Relaxed structures: WReSeTe3

In WReSeTe3, every Re atom was replaced by Mo, Sn or Ta. Each began in the structure of WReSeTe3, and the atoms and the lattice relaxed within its symmetry.

WReSeTe3 (P3m1), unstable to distortion according to a learned potential, relaxed in PBE+D3(BJ) (VASP):
{"group": "P3m1", "cell": {"a": 3.416, "c": 13.479}, "sites": [["Re", "1b", "1/3", "2/3", 0.2454], ["Se", "1b", "1/3", "2/3", 0.8812], ["Te", "1b", "1/3", "2/3", 0.6215], ["Te", "1c", "2/3", "1/3", 0.1088], ["Te", "1c", "2/3", "1/3", 0.3823], ["W", "1c", "2/3", "1/3", 0.7608]]}

WMoSeTe3 (P3m1), relaxed in PBE+D3(BJ) (VASP):
{"group": "P3m1", "cell": {"a": 3.439, "c": 13.484}, "sites": [["Mo", "1b", "1/3", "2/3", 0.2464], ["Se", "1b", "1/3", "2/3", 0.8797], ["Te", "1b", "1/3", "2/3", 0.6217], ["Te", "1c", "2/3", "1/3", 0.1098], ["Te", "1c", "2/3", "1/3", 0.3826], ["W", "1c", "2/3", "1/3", 0.7599]]}

WTaSeTe3 (P3m1), relaxed in PBE+D3(BJ) (VASP):
{"group": "P3m1", "cell": {"a": 3.504, "c": 13.439}, "sites": [["Se", "1b", "1/3", "2/3", 0.8778], ["Ta", "1b", "1/3", "2/3", 0.2466], ["Te", "1b", "1/3", "2/3", 0.6227], ["Te", "1c", "2/3", "1/3", 0.1058], ["Te", "1c", "2/3", "1/3", 0.3874], ["W", "1c", "2/3", "1/3", 0.7598]]}

WSnSeTe3 (P3m1), held on the lattice of WReSeTe3, relaxed in PBE+D3(BJ) (VASP):
{"group": "P3m1", "cell": {"a": 3.416, "c": 13.479}, "sites": [["Se", "1b", "1/3", "2/3", 0.8785], ["Sn", "1b", "1/3", "2/3", 0.2452], ["Te", "1b", "1/3", "2/3", 0.6233], ["Te", "1c", "2/3", "1/3", 0.0777], ["Te", "1c", "2/3", "1/3", 0.4148], ["W", "1c", "2/3", "1/3", 0.7605]]}
